Crystal record: NbTa3Co8 (P3m1)

This crystal was derived from TiTa3Co8 (P3m1; itself made from TaCo2 by substitution) by replacing Ti by Nb.

LDA: plane-wave DFT (VASP), gave the structure
MACE-MPA-0: machine-learned potential, relaxed for itself

Computing times, on virtual CPUs of a shared server
Method | k-points | One run
LDA (VASP) | 7×7×4 | 94 s on 6 CPUs
MACE-MPA-0 | n/a | under 1 s on 1 CPU
One run is the wall time to compute the 12-atom cell from scratch, at fixed geometry with those k-points, plus any analysis of its bands, orbitals and charges, which differs between methods.

The density of states is a broadened average over interpolated bands, and can be 20% or more from the value at the Fermi level itself. The properties listed below are for a state with no moment on Co.

Formation energy (eV/atom): LDA gives −0.295, MACE-MPA-0 gives −0.210
Volume per atom (Å³): LDA gives 11.91, MACE-MPA-0 gives 12.79
Bulk modulus (GPa): MACE-MPA-0 gives 219
Density of states within 0.4 eV of E_F (states/eV per atom): LDA gives 1.39

It has no band gap in LDA, and the states at the Fermi level are mainly Co d.

At 0 K, MACE-MPA-0 finds no imaginary vibration in a supercell of 48 atoms.

The crystal is trigonal, P3m1 (No. 156), with a = 4.661 Å, c = 7.601 Å. Its sites are Nb 1b (1/3, 2/3, 0.434); Co 3d (0.1676, 0.3351, 0.751), 3d (0.3355, 0.1678, 0.250), 1a (0, 0, 0.500), 1a (0, 0, 0.001); Ta 1c (2/3, 1/3, 0.565), 1c (2/3, 1/3, 0.934), 1b (1/3, 2/3, 0.065).